Relaxed structures: BaAgGa3

Shear strain was applied to BaAgGa3 between [001] and [100]. The strain is the decrease of the right angle between them, in hundredths of a radian. Only the atoms relaxed in the strained cells.

BaAgGa3 (I4mm), relaxed in r2SCAN (VASP):
{"group": "I4mm", "cell": {"a": 4.538, "c": 11.169}, "sites": [["Ag", "2a", 0, 0, 0.626], ["Ba", "2a", 0, 0, 0.0005], ["Ga", "2a", 0, 0, 0.3831], ["Ga", "4b", 0, 0.5, 0.2531]]}

BaAgGa3 (I4mm), relaxed in PBEsol (GPAW):
{"group": "I4mm", "cell": {"a": 4.509, "c": 11.007}, "sites": [["Ag", "2a", 0, 0, 0.6272], ["Ba", "2a", 0, 0, 0.9984], ["Ga", "2a", 0, 0, 0.3868], ["Ga", "4b", 0, 0.5, 0.2517]]}

BaAgGa3 (I4mm), +1.12% shear strain between [001] and [100], relaxed in r2SCAN (VASP):
{"group": "Cm", "cell": {"a": 12.009, "b": 4.538, "c": 4.538, "beta": 111.56}, "sites": [["Ag", "2a", 0.126, 0.5, 0.6253], ["Ba", "2a", 0.0004, 0, 0.0003], ["Ga", "2a", 0.253, 0.5, 0.2505], ["Ga", "2a", 0.253, 0, 0.7551], ["Ga", "2a", 0.3832, 0, 0.3845]]}

BaAgGa3 (I4mm), +1.12% shear strain between [001] and [100], relaxed in PBEsol (GPAW):
{"group": "Cm", "cell": {"a": 11.848, "b": 4.509, "c": 4.509, "beta": 111.73}, "sites": [["Ag", "2a", 0.1272, 0.5, 0.6267], ["Ba", "2a", 0.4984, 0.5, 0.9981], ["Ga", "2a", 0.2516, 0.5, 0.2492], ["Ga", "2a", 0.2517, 0, 0.7537], ["Ga", "2a", 0.3868, 0, 0.388]]}

BaAgGa3 (I4mm), +2.25% shear strain between [001] and [100], relaxed in r2SCAN (VASP):
{"group": "Cm", "cell": {"a": 11.962, "b": 4.538, "c": 4.538, "beta": 111.0}, "sites": [["Ag", "2a", 0.126, 0.5, 0.624], ["Ba", "2a", 0.0004, 0, 0.0002], ["Ga", "2a", 0.2529, 0.5, 0.2469], ["Ga", "2a", 0.2532, 0, 0.7579], ["Ga", "2a", 0.3832, 0, 0.3867]]}

BaAgGa3 (I4mm), +2.25% shear strain between [001] and [100], relaxed in PBEsol (GPAW):
{"group": "Cm", "cell": {"a": 11.801, "b": 4.509, "c": 4.509, "beta": 111.17}, "sites": [["Ag", "2a", 0.1272, 0.5, 0.6262], ["Ba", "2a", 0.4984, 0.5, 0.9978], ["Ga", "2a", 0.2516, 0.5, 0.2467], ["Ga", "2a", 0.2517, 0, 0.7559], ["Ga", "2a", 0.3868, 0, 0.3891]]}

BaAgGa3 (I4mm), +2.25% shear strain between [001] and [100], relaxed in TM (VASP):
{"group": "Cm", "cell": {"a": 11.823, "b": 4.483, "c": 4.483, "beta": 110.99}, "sites": [["Ag", "2a", 0.3744, 0, 0.3714], ["Ba", "2a", 0.0001, 0, 0.9996], ["Ga", "2a", 0.1162, 0.5, 0.6187], ["Ga", "2a", 0.2465, 0, 0.7479], ["Ga", "2a", 0.247, 0.5, 0.2468]]}

BaAgGa3 (I4mm), +3.38% shear strain between [001] and [100], relaxed in r2SCAN (VASP) (doubtful):
{"group": "Cm", "cell": {"a": 11.915, "b": 4.538, "c": 4.539, "beta": 110.44}, "sites": [["Ag", "2a", 0.1261, 0.5, 0.6231], ["Ba", "2a", 0.0004, 0, 0.9998], ["Ga", "2a", 0.2527, 0.5, 0.244], ["Ga", "2a", 0.2534, 0, 0.7607], ["Ga", "2a", 0.3832, 0, 0.3881]]}

BaAgGa3 (I4mm), +3.38% shear strain between [001] and [100], relaxed in PBEsol (GPAW):
{"group": "Cm", "cell": {"a": 11.755, "b": 4.509, "c": 4.51, "beta": 110.61}, "sites": [["Ag", "2a", 0.1273, 0.5, 0.6257], ["Ba", "2a", 0.4983, 0.5, 0.9975], ["Ga", "2a", 0.2514, 0.5, 0.244], ["Ga", "2a", 0.2518, 0, 0.7581], ["Ga", "2a", 0.3868, 0, 0.3904]]}

BaAgGa3 (I4mm), +3.38% shear strain between [001] and [100], relaxed in TM (VASP):
{"group": "Cm", "cell": {"a": 11.777, "b": 4.483, "c": 4.483, "beta": 110.43}, "sites": [["Ag", "2a", 0.3747, 0, 0.3758], ["Ba", "2a", 0.0008, 0, 0.0027], ["Ga", "2a", 0.1158, 0.5, 0.6128], ["Ga", "2a", 0.2461, 0.5, 0.2411], ["Ga", "2a", 0.2469, 0, 0.7519]]}
